Relaxed structures: GaB4P4Sb

In GaB4P4Sb, one P atom in 16 was replaced by C or Si. All runs used one cell of 40 atoms, in which the atoms and the lattice relaxed.

C substituting for P in GaB4P4Sb (I-4), 1 in 16, relaxed in r2SCAN:
40
Lattice="-0.001 7.6016 -4.8179 -0.0004 7.6123 4.8345 7.5932 0.0046 4.8267" pbc="T T T"
Ga -0.001 7.596 -2.41
P 2.169 10.575 -1.374
Sb 3.81 7.645 -1.197
P 0.856 5.987 -1.019
B 0.604 2.108 -0.292
B 0.828 9.812 -0.141
Ga 3.778 3.765 0.024
B 5.577 8.535 -0.015
B 2.205 6.797 0.18
P 1.569 0.846 0.983
P 5.994 6.797 0.989
P 1.588 8.448 1.079
P 4.682 9.783 1.337
P 2.965 5.429 1.382
P 2.951 13.034 1.39
B 2.936 1.607 2.222
B 4.653 6.006 2.244
B 2.995 9.198 2.238
B 4.609 13.626 2.279
B 1.582 4.644 2.554
B 5.996 10.59 2.571
B 1.599 12.23 2.585
B 6.104 2.786 2.744
P 5.467 4.628 3.468
P 2.135 10.532 3.461
P 5.397 12.247 3.467
Sb 3.806 7.597 3.625
C 6.744 1.667 3.82
P 0.811 6.009 3.778
P 6.753 9.232 3.8
B 6.785 5.427 4.711
B 6.764 12.988 4.692
Ga 3.806 3.816 4.82
B 2.187 6.774 4.98
B 5.391 8.437 5.004
P 5.996 6.803 5.924
Sb 7.592 3.78 6.007
Sb 7.574 11.384 6.082
P 4.67 9.783 6.269
Ga 7.501 7.821 7.421

C substituting for P in GaB4P4Sb (I-4), 1 in 16, relaxed in PBEsol:
40
Lattice="-0.0011 7.5648 -4.7973 0.0002 7.5764 4.8154 7.5581 0.0054 4.8074" pbc="T T T"
Ga 0 7.559 -2.4
P 2.156 10.522 -1.374
Sb 3.791 7.612 -1.19
P 0.857 5.953 -1.008
B 0.599 2.095 -0.297
B 0.827 9.765 -0.142
Ga 3.759 3.745 0.025
B 5.553 8.497 -0.011
B 2.196 6.764 0.184
P 1.566 0.848 0.969
P 5.961 6.765 0.976
P 1.581 8.409 1.072
Sb 0.004 3.754 1.174
P 4.666 9.728 1.336
P 2.95 5.407 1.382
P 2.934 12.975 1.392
B 2.919 1.602 2.207
B 4.637 5.976 2.232
B 2.982 9.154 2.226
B 4.589 13.562 2.269
B 1.575 4.625 2.547
B 5.97 10.538 2.564
B 1.592 12.171 2.581
B 6.074 2.772 2.742
P 5.45 4.607 3.446
P 2.12 10.474 3.443
P 5.375 12.19 3.448
Sb 3.791 7.56 3.612
C 6.708 1.666 3.815
P 0.81 5.978 3.766
P 6.719 9.192 3.792
B 6.753 5.402 4.691
B 6.731 12.926 4.671
Ga 3.789 3.799 4.801
B 2.176 6.741 4.963
B 5.367 8.4 4.99
P 5.968 6.768 5.897
Sb 7.536 11.33 6.06
P 4.655 9.735 6.254
Ga 7.463 7.793 7.397

Si substituting for P in GaB4P4Sb (I-4), 1 in 16, relaxed in r2SCAN:
40
Lattice="-0.0033 7.6729 -4.8776 -0.0054 7.6635 4.8627 7.6755 -0.0091 4.8685" pbc="T T T"
Ga -0.004 7.671 -2.451
P 2.198 10.645 -1.399
Sb 3.844 7.66 -1.213
P 0.838 6.033 -1.055
B 0.825 9.889 -0.164
B 0.893 2.219 -0.146
Ga 3.836 11.491 -0.01
B 2.215 6.828 0.145
B 5.419 8.478 0.186
P 6.024 6.811 1.046
P 1.634 8.512 1.036
P 1.65 0.847 1.052
P 2.983 5.461 1.38
P 4.669 9.852 1.386
P 2.984 13.13 1.374
B 3.021 1.597 2.288
B 4.657 6.059 2.277
B 2.99 9.283 2.277
B 4.668 13.718 2.261
B 6.039 3.037 2.559
B 1.614 4.652 2.588
B 6.057 10.657 2.578
B 1.601 12.332 2.577
P 5.453 4.684 3.462
P 2.201 10.66 3.472
P 5.48 12.347 3.464
Sb 3.831 7.67 3.644
Si 6.805 1.661 3.841
P 0.854 6.031 3.806
P 6.822 9.291 3.813
B 6.829 5.425 4.697
B 6.845 13.116 4.692
Ga 3.841 11.499 4.847
B 2.228 6.827 5.019
B 5.448 8.489 5.019
P 6.042 6.806 5.907
Sb 7.67 3.806 6.069
Sb 7.66 11.498 6.07
P 4.675 9.862 6.239
Ga 7.67 7.673 7.307

Si substituting for P in GaB4P4Sb (I-4), 1 in 16, relaxed in PBEsol:
40
Lattice="-0.0031 7.6377 -4.8586 -0.0056 7.6279 4.8433 7.6398 -0.0093 4.849" pbc="T T T"
Ga -0.004 7.636 -2.442
P 2.184 10.592 -1.4
Sb 3.827 7.622 -1.209
P 0.837 6 -1.045
B 0.823 9.842 -0.167
B 0.895 2.211 -0.146
Ga 3.818 11.437 -0.011
B 2.203 6.794 0.148
B 5.389 8.437 0.191
P 1.648 0.844 1.043
P 5.993 6.774 1.036
P 1.631 8.476 1.025
P 2.965 5.439 1.38
P 4.65 9.802 1.387
P 2.967 13.073 1.374
B 4.648 13.654 2.247
B 3.006 1.588 2.277
B 4.635 6.031 2.265
B 2.973 9.241 2.265
B 6.009 3.025 2.546
B 1.606 4.632 2.581
B 6.029 10.606 2.57
B 1.593 12.277 2.569
P 5.431 4.666 3.442
P 5.46 12.293 3.443
P 2.187 10.609 3.451
Sb 3.814 7.635 3.629
Si 6.767 1.662 3.835
P 0.854 6 3.796
P 6.787 9.251 3.803
B 6.796 5.399 4.674
B 6.812 13.057 4.669
Ga 3.824 11.446 4.826
B 2.218 6.794 5.002
B 5.423 8.45 5.002
P 6.011 6.77 5.877
Sb 7.634 3.788 6.045
Sb 7.625 11.445 6.043
P 4.656 9.811 6.219
Ga 7.633 7.64 7.279
